Relaxed structures: InB2N3

In InB2N3, every N atom was replaced by P, As or Sb. Each began in the structure of InB2N3, and the atoms and the lattice relaxed within its symmetry.

InB2N3 (Fmm2), unstable to distortion according to a learned potential, relaxed in r2SCAN+rVV10:
{"group": "Fmm2", "cell": {"a": 6.283, "b": 8.473, "c": 4.876}, "sites": [["B", "8c", 0, 0.1686, 0.834], ["In", "4a", 0, 0, 0.3314], ["N", "4a", 0, 0, 0.7499], ["N", "8c", 0, 0.2078, 0.1253]]}

InB2P3 (Fmm2), unstable to distortion according to a learned potential, relaxed in r2SCAN+rVV10:
{"group": "Fmm2", "cell": {"a": 7.136, "b": 10.618, "c": 6.084}, "sites": [["B", "8c", 0, 0.1671, 0.8346], ["In", "4a", 0, 0, 0.3304], ["P", "4a", 0, 0, 0.7264], ["P", "8c", 0, 0.1966, 0.1369]]}

InB2P3 (Fmm2), unstable to distortion according to a learned potential, relaxed in rVV10:
{"group": "Fmm2", "cell": {"a": 7.245, "b": 10.694, "c": 6.131}, "sites": [["B", "8c", 0, 0.1671, 0.8346], ["In", "4a", 0, 0, 0.3305], ["P", "4a", 0, 0, 0.7278], ["P", "8c", 0, 0.1974, 0.1362]]}

InB2As3 (Fmm2), unstable to distortion according to a learned potential, relaxed in r2SCAN+rVV10:
{"group": "Fmm2", "cell": {"a": 7.303, "b": 11.096, "c": 6.349}, "sites": [["As", "4a", 0, 0, 0.7236], ["As", "8c", 0, 0.1953, 0.1383], ["B", "8c", 0, 0.1671, 0.8348], ["In", "4a", 0, 0, 0.33]]}

InB2As3 (Fmm2), unstable to distortion according to a learned potential, relaxed in rVV10:
{"group": "Fmm2", "cell": {"a": 7.361, "b": 11.244, "c": 6.431}, "sites": [["As", "4a", 0, 0, 0.7252], ["As", "8c", 0, 0.1962, 0.1375], ["B", "8c", 0, 0.167, 0.835], ["In", "4a", 0, 0, 0.3297]]}

InB2Sb3 (Fmm2), unstable to distortion according to a learned potential, relaxed in r2SCAN+rVV10:
{"group": "Fmm2", "cell": {"a": 7.33, "b": 12.19, "c": 6.926}, "sites": [["B", "8c", 0, 0.1665, 0.8356], ["In", "4a", 0, 0, 0.328], ["Sb", "4a", 0, 0, 0.7201], ["Sb", "8c", 0, 0.1942, 0.1403]]}

InB2Sb3 (Fmm2), unstable to distortion according to a learned potential, relaxed in rVV10:
{"group": "Fmm2", "cell": {"a": 7.404, "b": 12.416, "c": 7.006}, "sites": [["B", "8c", 0, 0.1662, 0.8353], ["In", "4a", 0, 0, 0.3269], ["Sb", "4a", 0, 0, 0.7224], ["Sb", "8c", 0, 0.1954, 0.14]]}
